Computed properties of Eu2GeAs2 (Cmc21)

Eu2GeAs2 was derived from Ca2GeP2 (Cmc21) by replacing P by As, then replacing Ca by Eu.

VASP relaxed the cell in PBEsol, with PBE PAW potentials (Ge_d, As, Eu), a 500 eV cutoff, Gaussian smearing of 0.1 eV. A copy was also relaxed with the machine-learned potential MACE-MPA-0.

Computing times, on virtual CPUs of a shared Intel Xeon server
Method | k-points | One run
PBEsol (VASP) | 8×5×8 | 28 min on 16 CPUs
HSE06 (VASP) | 4×3×4 | 2.2 h on 16 CPUs
MACE-MPA-0 | n/a | under 1 s on 1 CPU
One run is the wall time to compute the 10-atom cell from scratch, at fixed geometry with those k-points, plus any analysis of its bands, orbitals and charges, which differs between methods.

PBEsol: Without U the 4f levels lie too near the Fermi level. The density of states is a broadened average over interpolated bands, and can be 20% or more from the value at the Fermi level itself. The spins were started parallel, and another order may lie lower.

The crystal is orthorhombic (Cmc21). Its primitive cell in fractional coordinates:
a, b, c = 4.041, 6.264, 9.703 Å; α, β, γ = 90°, 77.98°, 90°
As 0.1864 0.3065 0.6272
As 0.8136 0.8065 0.3728
As 0.4185 0.3033 0.163
As 0.5815 0.8033 0.837
Eu 0.0317 0.4792 0.9365
Eu 0.9683 0.9792 0.0635
Eu 0.1963 0.8163 0.6075
Eu 0.8037 0.3163 0.3925
Ge 0.3903 0.6919 0.2194
Ge 0.6097 0.1919 0.7806

At 0 K, MACE-MPA-0 finds no imaginary vibration in a supercell of 80 atoms.

Formation energy (eV/atom): PBEsol gives −0.919, MACE-MPA-0 gives −0.882
Spin moment per atom (μB): PBEsol gives 2.78
Volume per atom (Å³): PBEsol gives 24.03, MACE-MPA-0 gives 25.87
Bulk modulus (GPa): MACE-MPA-0 gives 46
Density of states within 0.4 eV of E_F (states/eV per atom): PBEsol gives 2.23

It has no band gap in PBEsol, and the states at the Fermi level are mainly Eu f.